Magnetic moments of EuSrNb4O12 (Amm2)

The starting structure is Materials Project mp-1516448.

VASP relaxed the atoms and the lattice in PBE+U, with PBE PAW potentials (O, Sr_sv, Nb_pv, Eu), a 520 eV cutoff, Gaussian smearing of 0.05 eV, U = 6 eV on Eu f and 3×4×4 k-points along the computed cell's own vectors. The spins are collinear and spin–orbit coupling is left out, so no moment has an orbital part. An atom's moment is the part within a sphere round it, so the atoms' moments needn't add up to the cell's.

Computing times, on virtual CPUs of a shared server
Method | k-points | Work | Runs | Total CPU time
PBE+U (VASP) | 3×4×4 | 1 cell of 18 atoms, relaxed | 5 | 2.1 h
A total includes any relaxation, mostly from another method's geometry, and further runs for band edges, spin states, other properties or references, whose cells and meshes can differ.

The PBE+U formation energy is against the pure elements, each relaxed by the same method. It includes the fitted corrections of Wang et al. (2021) that the Materials Project uses: −0.687 eV for each O. In a test on known compounds, such values lay typically 0.05 eV per atom from measured enthalpies, and over 0.18 in one case of ten. It doesn't show whether the crystal is stable against other compounds.

The crystal is orthorhombic, Amm2 (No. 38), with a = 7.960 Å, b = 7.903 Å, c = 8.220 Å. These and the sites are of the conventional cell, and the computed one has 18 atoms.

Element | Site | Position | Spin moment in PBE+U (μB)
O | 8f | 0.2503, 0.2482, 0.0059 | 0.00
O | 4c | 0.2175, 0, 0.7615 | 0.00
O | 4c | 0.2831, 0, 0.2652 | −0.01
O | 4d | 0, 0.2180, 0.2504 | 0.00
O | 4e | 1/2, 0.2832, 0.2498 | −0.01
Sr | 2a | 0, 0, 0.9895 | 0.00
Nb | 8f | 0.2501, 0.2500, 0.2350 | 0.02
Eu | 2b | 1/2, 0, 0.4906 | 6.68

Net spin moment of the 18-atom cell: PBE+U gives 7.00 μB
Formation energy: PBE+U gives −3.167 eV/atom
Volume: PBE+U gives 14.36 Å³ per atom

In PBE+U the state given has parallel spins, and a gap at the computed k-points. Its spins started with sizes of 0.6 μB on Nb and 7 μB on Eu. The crystal was relaxed from a start with parallel spins. No other order was tried, so the true one is left open. The relaxation kept the symmetry of the atoms and their starting spins. Any distortions of under 0.02 Å were then averaged out.